Crystal record: La5Sc3Sb8 (R-3m)

La5Sc3Sb8 was derived from La5Y3Sb8 (R-3m) by replacing Y by Sc.

r2SCAN: meta-GGA DFT (VASP), gave the structure
PBEsol: plane-wave DFT (VASP), relaxed for itself
PET-OMAD-S+D3(BJ): machine-learned potential, relaxed for itself

Computing times, on virtual CPUs of a shared Intel Xeon server
Method | k-points | One run
r2SCAN (VASP) | 4×4×4 | 4.3 min on 16 CPUs
PBEsol (VASP) | 4×4×4 | 3.3 min on 8 CPUs
HSE06 (VASP) | 2×2×2 | 7.1 min on 12 CPUs
HSEsol (VASP) | 2×2×2 | 5.9 min on 12 CPUs
PET-OMAD-S+D3(BJ) | n/a | under 1 s on 1 CPU
One run is the wall time to compute the 16-atom cell from scratch, at fixed geometry with those k-points, plus any analysis of its bands, orbitals and charges, which differs between methods.

The crystal is trigonal (R-3m). Its primitive cell in POSCAR format:
La5Sc3Sb8
1.0
4.4779 -2.5853 7.2745
0 5.1706 7.2745
-4.4779 -2.5853 7.2745
Sc Sb La
3 8 5
Direct
0.5 0.5 0
0 0.5 0.5
0.5 0 0.5
0.259 0.259 0.259
0.741 0.741 0.741
0.75 0.2685 0.75
0.25 0.7315 0.25
0.75 0.75 0.2685
0.25 0.25 0.7315
0.2685 0.75 0.75
0.7315 0.25 0.25
0 0 0
0.5 0.5 0.5
0 0 0.5
0.5 0 0
0 0.5 0

La has 6 Sb at 3.16 to 3.28 Å; Sc has 6 Sb at 3.05 Å.

Property | r2SCAN | PBEsol | PET-OMAD-S+D3(BJ)
Formation energy (eV/atom) | −1.334 | −1.106 | −1.015
Volume per atom (Å³) | 31.58 | 30.10 | 28.93
Bulk modulus (GPa) | n/a | n/a | 59

It has no band gap in r2SCAN.

At 0 K, PET-OMAD-S+D3(BJ) finds a vibration that is very soft or unstable.